Relaxed structures: TiIrCuAl6

One point defect at a time was put into TiIrCuAl6: Al vacancy (next to 6 Al, 2 Cu and 2 Ir); Ti-on-Ir antisite. The perfect cell has 36 atoms. Its lattice was held, and the atoms relaxed.

TiIrCuAl6 (P4mm), relaxed in PBEsol (VASP):
{"group": "P4mm", "cell": {"a": 4.222, "c": 8.709}, "sites": [["Al", "2c", 0, 0.5, 0.1827], ["Al", "2c", 0, 0.5, 0.5018], ["Al", "2c", 0, 0.5, 0.8174], ["Cu", "1a", 0, 0, 0.3371], ["Ir", "1a", 0, 0, 0.6557], ["Ti", "1a", 0, 0, 0.0033]]}

TiIrCuAl6 (P4mm), relaxed in LDA (our DFT code):
{"group": "P4mm", "cell": {"a": 4.184, "c": 8.626}, "sites": [["Al", "2c", 0, 0.5, 0.1826], ["Al", "2c", 0, 0.5, 0.5012], ["Al", "2c", 0, 0.5, 0.8182], ["Cu", "1a", 0, 0, 0.3368], ["Ir", "1a", 0, 0, 0.6555], ["Ti", "1a", 0, 0, 0.0037]]}

A neutral Al vacancy (next to 6 Al, 2 Cu and 2 Ir) in TiIrCuAl6 (P4mm), 36-atom cell, relaxed in r2SCAN (our DFT code):
35
Lattice="0 -8.4566 0 -8.4566 0 0 4.2283 -4.2283 -8.7621" pbc="T T T"
Ti 0.276 -8.457 -8.709
Ti 3.952 -8.457 -8.709
Al 2.114 -4.228 -7.42
Al -2.114 -8.457 -7.345
Al -4.255 -10.568 -7.125
Al 0.026 -10.568 -7.125
Al -4.255 -6.345 -7.125
Al 0.026 -6.345 -7.125
Al -2.114 -4.228 -6.924
Al 2.114 -8.457 -6.783
Cu -4.11 -8.457 -5.796
Cu -0.118 -8.457 -5.796
Cu -4.3 -4.228 -5.816
Cu 0.072 -4.228 -5.816
Al -2.114 -8.457 -4.399
Al 2.114 -4.228 -4.391
Al -4.374 -10.499 -4.336
Al 0.146 -10.499 -4.336
Al -4.374 -6.414 -4.336
Al 0.146 -6.414 -4.336
Al -2.114 -4.228 -4.344
Ir -4.279 -4.228 -3.054
Ir 0.05 -4.228 -3.054
Ir -4.075 -8.457 -2.953
Ir -0.153 -8.457 -2.953
Al -6.342 -8.457 -2.105
Al -2.114 -4.228 -1.76
Al -4.195 -6.315 -1.626
Al -0.033 -6.315 -1.626
Al -4.195 -2.141 -1.626
Al -0.033 -2.141 -1.626
Al -6.342 -4.228 -1.46
Al -2.114 -8.457 -1.399
Ti -8.131 -8.457 -0.009
Ti -4.553 -8.457 -0.009

A neutral Al vacancy (next to 6 Al, 2 Cu and 2 Ir) in TiIrCuAl6 (P4mm), 36-atom cell, relaxed in PBEsol (VASP):
35
Lattice="0 -8.4449 0 -8.4449 0 0 4.2225 -4.2225 -8.7086" pbc="T T T"
Ti 0.278 -8.445 -8.651
Ti 3.945 -8.445 -8.651
Al -2.111 -8.445 -7.315
Al 2.111 -4.222 -7.344
Al -4.219 -10.553 -7.093
Al -0.003 -10.553 -7.093
Al -4.219 -6.337 -7.093
Al -0.003 -6.337 -7.093
Al -2.111 -4.222 -6.937
Al 2.111 -8.445 -6.701
Cu -4.094 -8.445 -5.756
Cu -0.129 -8.445 -5.756
Cu -4.257 -4.222 -5.775
Cu 0.035 -4.222 -5.775
Al -2.111 -8.445 -4.357
Al 2.111 -4.222 -4.403
Al -4.641 -10.447 -4.31
Al 0.419 -10.447 -4.31
Al -4.641 -6.442 -4.31
Al 0.419 -6.442 -4.31
Al -2.111 -4.222 -4.329
Ir -4.276 -4.222 -3.037
Ir 0.053 -4.222 -3.037
Ir -4.085 -8.445 -2.931
Ir -0.137 -8.445 -2.931
Al -6.334 -8.445 -2.042
Al -2.111 -4.222 -1.746
Al -4.119 -6.3 -1.613
Al -0.103 -6.3 -1.613
Al -4.119 -2.145 -1.613
Al -0.103 -2.145 -1.613
Al -6.334 -4.222 -1.454
Al -2.111 -8.445 -1.402
Ti -8.171 -8.445 -0.008
Ti -4.496 -8.445 -0.008

A neutral Al vacancy (next to 6 Al, 2 Cu and 2 Ir) in TiIrCuAl6 (P4mm), 36-atom cell, relaxed in LDA (our DFT code):
35
Lattice="0 -8.3686 0 -8.3686 0 0 4.1843 -4.1843 -8.6257" pbc="T T T"
Ti 0.242 -8.369 -8.571
Ti 3.942 -8.369 -8.571
Ti -3.927 -4.184 -8.624
Ti -0.257 -4.184 -8.624
Al 2.092 -4.184 -7.269
Al -2.092 -8.369 -7.223
Al -4.189 -10.457 -7.032
Al 0.004 -10.457 -7.032
Al -4.189 -6.28 -7.032
Al 0.004 -6.28 -7.032
Al -2.092 -4.184 -6.877
Al 2.092 -8.369 -6.694
Cu -4.075 -8.369 -5.71
Cu -0.109 -8.369 -5.71
Cu -4.228 -4.184 -5.729
Cu 0.044 -4.184 -5.729
Al 2.092 -4.184 -4.355
Al -4.435 -10.38 -4.277
Al 0.251 -10.38 -4.277
Al -2.092 -8.369 -4.339
Al -4.435 -6.357 -4.277
Al 0.251 -6.357 -4.277
Al -2.092 -4.184 -4.286
Ir -4.234 -4.184 -3.005
Ir 0.05 -4.184 -3.005
Ir -4.048 -8.369 -2.913
Ir -0.136 -8.369 -2.913
Al -6.276 -8.369 -1.99
Al -2.092 -4.184 -1.701
Al -4.13 -6.251 -1.578
Al -0.054 -6.251 -1.578
Al -4.13 -2.118 -1.578
Al -0.054 -2.118 -1.578
Al -2.092 -8.369 -1.397
Al -6.276 -4.184 -1.433

A neutral Ti-on-Ir antisite in TiIrCuAl6 (P4mm), 36-atom cell, relaxed in r2SCAN (our DFT code):
{"group": "I4mm", "cell": {"a": 8.457, "c": 17.524}, "sites": [["Al", "8d", 0, 0.2495, 0.7494], ["Al", "8d", 0, 0.2495, 0.592], ["Al", "8d", 0, 0.2507, 0.4083], ["Al", "8d", 0, 0.2512, 0.2493], ["Al", "8d", 0, 0.2517, 0.908], ["Al", "8d", 0, 0.2569, 0.0909], ["Cu", "2a", 0, 0, 0.3302], ["Cu", "2a", 0, 0, 0.8342], ["Cu", "4b", 0, 0.5, 0.3302], ["Ir", "2a", 0, 0, 0.6739], ["Ir", "4b", 0, 0.5, 0.1731], ["Ti", "2a", 0, 0, 0.0033], ["Ti", "2a", 0, 0, 0.1667], ["Ti", "2a", 0, 0, 0.4985], ["Ti", "4b", 0, 0.5, 0.4976]]}

A neutral Ti-on-Ir antisite in TiIrCuAl6 (P4mm), 36-atom cell, relaxed in PBEsol (VASP):
{"group": "I4mm", "cell": {"a": 8.445, "c": 17.417}, "sites": [["Al", "8d", 0, 0.2493, 0.7495], ["Al", "8d", 0, 0.2498, 0.591], ["Al", "8d", 0, 0.2506, 0.4094], ["Al", "8d", 0, 0.2508, 0.2493], ["Al", "8d", 0, 0.2517, 0.9089], ["Al", "8d", 0, 0.2562, 0.0899], ["Cu", "2a", 0, 0, 0.3309], ["Cu", "2a", 0, 0, 0.8344], ["Cu", "4b", 0, 0.5, 0.3306], ["Ir", "2a", 0, 0, 0.6731], ["Ir", "4b", 0, 0.5, 0.1727], ["Ti", "2a", 0, 0, 0.003], ["Ti", "2a", 0, 0, 0.1665], ["Ti", "2a", 0, 0, 0.4986], ["Ti", "4b", 0, 0.5, 0.4977]]}

A neutral Ti-on-Ir antisite in TiIrCuAl6 (P4mm), 36-atom cell, relaxed in LDA (our DFT code):
{"group": "I4mm", "cell": {"a": 8.369, "c": 17.251}, "sites": [["Al", "8d", 0, 0.2494, 0.7498], ["Al", "8d", 0, 0.2498, 0.5906], ["Al", "8d", 0, 0.2504, 0.2495], ["Al", "8d", 0, 0.2506, 0.4094], ["Al", "8d", 0, 0.2518, 0.9089], ["Al", "8d", 0, 0.2561, 0.0896], ["Cu", "2a", 0, 0, 0.3311], ["Cu", "2a", 0, 0, 0.8347], ["Cu", "4b", 0, 0.5, 0.3306], ["Ir", "2a", 0, 0, 0.6733], ["Ir", "4b", 0, 0.5, 0.1728], ["Ti", "2a", 0, 0, 0.0028], ["Ti", "2a", 0, 0, 0.1665], ["Ti", "2a", 0, 0, 0.4984], ["Ti", "4b", 0, 0.5, 0.4975]]}
